Relaxed structures: PtAl

In PtAl, every Pt atom was replaced by Co or Ni. Each began in the structure of PtAl, and the atoms and the lattice relaxed within its symmetry.

CoAl (P213), spin-polarized, relaxed in r2SCAN (VASP):
{"group": "P2_13", "cell": {"a": 4.566}, "sites": [["Al", "4a", 0.1546, 0.3454, 0.6546], ["Co", "4a", 0.1436, 0.1436, 0.1436]]}

NiAl (P213), held on the lattice of PtAl, relaxed in r2SCAN (VASP):
{"group": "P2_13", "cell": {"a": 4.877}, "sites": [["Al", "4a", 0.1568, 0.3432, 0.6568], ["Ni", "4a", 0.1419, 0.1419, 0.1419]]}
